Trigonal Ga2Bi2S5 from first principles

Ga2Bi2S5 was built from In2Bi2Se5 (P-3m1) by replacing In by Ga, then replacing Se by S.

Method
VASP relaxed the cell in r2SCAN+rVV10, with PBE PAW potentials (S, Ga_d, Bi_d), a 450 eV cutoff, Gaussian smearing of 0.1 eV.

Computing times, on virtual CPUs of a shared Intel Xeon server
Method | k-points | One run
r2SCAN+rVV10 (VASP) | 9×9×2 | 3.1 min on 2 CPUs
LAK (VASP) | 9×9×2 | 7.7 min on 1 CPU
TM (VASP) | 9×9×2 | 3.7 min on 1 CPU
HSE06 (VASP) | 8×8×2 | 8.3 min on 16 CPUs
One run is the wall time to compute the 9-atom cell from scratch, at fixed geometry with those k-points, plus any analysis of its bands, orbitals and charges, which differs between methods. HSE06 (VASP) takes its exact exchange from every second k-point along each axis.

The formation energy's elemental references include the S8 molecule. The density of states is a broadened average over interpolated bands, and can be 20% or more from the value at the Fermi level itself.

Structure
The crystal is trigonal, P-3m1 (No. 164), with a = 3.896 Å, c = 15.279 Å. Its sites are S 1a (0, 0, 0), 2d (1/3, 2/3, 0.4079), 2d (2/3, 1/3, 0.1823); Ga 2d (1/3, 2/3, 0.0902); Bi 2c (0, 0, 0.3103).

Properties
Method | Formation energy (eV/atom) | Volume per atom (Å³) | Density of states at E_F (states/eV per atom)
r2SCAN+rVV10 | −0.447 | 22.31 | 0.14

It has no band gap in r2SCAN+rVV10, and the states at the Fermi level are mainly Ga s and S p.